Relaxed structures: HfN

One point defect at a time was put into HfN: N vacancy; Hf vacancy; H interstitial. The perfect cell has 32 atoms. Its lattice was held, and the atoms relaxed.

A neutral N vacancy in HfN (Fm-3m), 32-atom cell, relaxed in PBEsol (VASP):
{"group": "Im-3m", "cell": {"a": 8.981}, "sites": [["Hf", "8c", 0.25, 0.25, 0.25], ["Hf", "12d", 0, 0.25, 0.5], ["Hf", "12e", 0, 0, 0.2506], ["N", "6b", 0, 0, 0.5], ["N", "24h", 0, 0.2517, 0.2517]]}

A neutral Hf vacancy in HfN (Fm-3m), 32-atom cell, relaxed in PBEsol (VASP):
{"group": "Im-3m", "cell": {"a": 8.981}, "sites": [["Hf", "6b", 0, 0, 0.5], ["Hf", "24h", 0, 0.2461, 0.2461], ["N", "8c", 0.25, 0.25, 0.25], ["N", "12d", 0, 0.25, 0.5], ["N", "12e", 0, 0, 0.2557]]}

A neutral H interstitial in HfN (Fm-3m), 32-atom cell, relaxed in PBEsol (VASP):
{"group": "I-43m", "cell": {"a": 8.981}, "sites": [["H", "2a", 0, 0, 0], ["Hf", "8c", 0.1232, 0.1232, 0.1232], ["Hf", "24g", 0.1235, 0.3742, 0.3742], ["N", "8c", 0.1333, 0.1333, 0.8667], ["N", "24g", 0.1241, 0.1241, 0.3728]]}
